Computed properties of Bi2AsP5S12 (Pm)

This crystal was derived from BiAs3S6 (P21/m) by replacing 83.3% of the As by P in an ordered pattern.

We optimised the atoms and lattice with plane-wave r2SCAN+D3(BJ) in our DFT code, keeping the symmetry. We then ran the hybrid HSE06+D3(BJ) (VASP) on the result.

Computing times, on virtual CPUs of a shared AMD EPYC server
Method | k-points | One run
r2SCAN+D3(BJ) (our DFT code) | 2×6×2 | 1.8 min on 1 CPU
MS1 (VASP) | 2×6×2 | not given
GLLB-SC (GPAW) | 2×6×2 | not given
HSE06+D3(BJ) (VASP) | 1×3×1 | not given
One run is the wall time to compute the 20-atom cell from scratch, at fixed geometry with those k-points, plus any analysis of its bands, orbitals and charges, which differs between methods.

A machine-learned potential finds that this structure, once disturbed, distorts and gains at least 24 meV per atom. Spin-orbit coupling is left out of the properties listed below, though the crystal holds Bi. The formation energy's elemental references include orthorhombic P and the S8 molecule.

The crystal is monoclinic (Pm). Its primitive cell in extended XYZ format, in Å:
20
Lattice="11.5632 0 -0.1121 0 3.5511 0 -4.002 0 10.7767" pbc="T T T"
S -0.215 2.663 5.234
S 7.972 0.888 5.548
S -0.498 2.663 8.649
S 8.001 0.888 2.054
S 4.531 2.663 4.011
S 2.895 0.888 6.414
S 3.258 2.663 10.092
S 4.292 0.888 0.577
S 5.793 2.663 7.492
S 1.777 0.888 3.154
S 10.826 2.663 1.326
S -3.293 0.888 9.416
P 2.485 2.663 4.789
P 6.721 2.663 1.294
P 0.802 0.888 9.364
P 7.882 2.663 6.953
P -0.266 0.888 3.828
As 5.101 0.888 5.712
Bi 1.9 2.663 0.15
Bi 5.648 0.888 10.592

Property | Method and value
Band gap (eV) | r2SCAN+D3(BJ) gives 0.51, HSE06+D3(BJ) gives 0.93
Formation energy (eV/atom) | r2SCAN+D3(BJ) gives −0.175
Volume per atom (Å³) | r2SCAN+D3(BJ) gives 22.05
Harmonic-mean electron mass (m_e) | r2SCAN+D3(BJ) gives 0.389

In r2SCAN+D3(BJ) the gap is indirect; the valence edge is mainly S p.

At 0 K, r2SCAN+D3(BJ) finds it unstable, with imaginary vibration at the zone centre (down to 166i cm⁻¹).